Relaxed structures: Cr2Ru

One point defect at a time was put into Cr2Ru: Cr vacancy; He interstitial. The perfect cell has 24 atoms. Its lattice was held, and the atoms relaxed.

A neutral Cr vacancy in Cr2Ru (Fd-3m), 24-atom cell, relaxed in r2SCAN:
{"group": "R-3m", "cell": {"a": 9.358, "c": 11.461}, "sites": [["Cr", "9e", 0, 0.5, 0], ["Cr", "18g", 0, 0.2506, 0.5], ["Cr", "18h", 0.08, 0.1599, 0.1523], ["Ru", "6c", 0, 0, 0.3717], ["Ru", "18h", 0.0045, 0.5022, 0.3774]]}

A neutral Cr vacancy in Cr2Ru (Fd-3m), 24-atom cell, relaxed in PBEsol:
{"group": "R-3m", "cell": {"a": 9.316, "c": 11.41}, "sites": [["Cr", "9e", 0, 0.5, 0], ["Cr", "18g", 0, 0.2511, 0.5], ["Cr", "18h", 0.08, 0.16, 0.1522], ["Ru", "6c", 0, 0, 0.3723], ["Ru", "18h", 0.0049, 0.5025, 0.3774]]}

A neutral He interstitial in Cr2Ru (Fd-3m), 24-atom cell, relaxed in r2SCAN:
25
Lattice="6.6168 0 0 0 -6.6168 0 0 0 -6.6168" pbc="T T T"
Ru 0.005 -6.599 -6.568
Ru 3.404 -3.118 -6.6
He 2.479 -4.727 -6.35
Cr 4.204 -5.82 -5.729
Cr 5.787 -4.117 -5.74
Cr 0.829 -2.467 -5.742
Cr 2.465 -0.821 -5.718
Ru 4.976 -1.63 -4.89
Ru 1.554 -4.978 -4.74
Cr 5.763 -5.773 -4.077
Cr 4.129 -4.12 -4.09
Cr 2.479 -2.467 -4.09
Cr 0.817 -0.842 -4.088
Ru 3.319 -6.612 -3.262
Ru 6.599 -3.267 -3.253
Cr 4.141 -2.466 -2.464
Cr 0.804 -5.78 -2.444
Cr 2.493 -4.096 -2.444
Cr 5.787 -0.806 -2.428
Ru 4.953 -4.946 -1.605
Ru 1.639 -1.639 -1.617
Cr 2.479 -5.902 -0.907
Cr 0.753 -4.107 -0.825
Cr 5.811 -2.454 -0.779
Cr 4.154 -0.821 -0.785

A neutral He interstitial in Cr2Ru (Fd-3m), 24-atom cell, relaxed in PBEsol:
25
Lattice="6.5874 0 0 0 -6.5874 0 0 0 -6.5874" pbc="T T T"
Ru 3.389 -3.104 -6.572
Ru 0.001 -6.573 -6.54
He 2.468 -4.705 -6.321
Cr 4.173 -5.792 -5.705
Cr 5.762 -4.1 -5.716
Cr 0.825 -2.459 -5.715
Cr 2.456 -0.818 -5.696
Ru 4.954 -1.619 -4.871
Ru 1.547 -4.956 -4.719
Cr 5.736 -5.748 -4.059
Cr 4.11 -4.099 -4.075
Cr 2.468 -2.456 -4.072
Cr 0.811 -0.835 -4.07
Ru 3.302 -6.583 -3.245
Ru 6.569 -3.256 -3.235
Cr 4.124 -2.455 -2.451
Cr 0.798 -5.752 -2.43
Cr 2.48 -4.08 -2.433
Cr 5.762 -0.805 -2.42
Ru 4.935 -4.924 -1.601
Ru 1.634 -1.629 -1.611
Cr 2.468 -5.871 -0.899
Cr 0.763 -4.09 -0.82
Cr 5.787 -2.444 -0.776
Cr 4.138 -0.815 -0.78
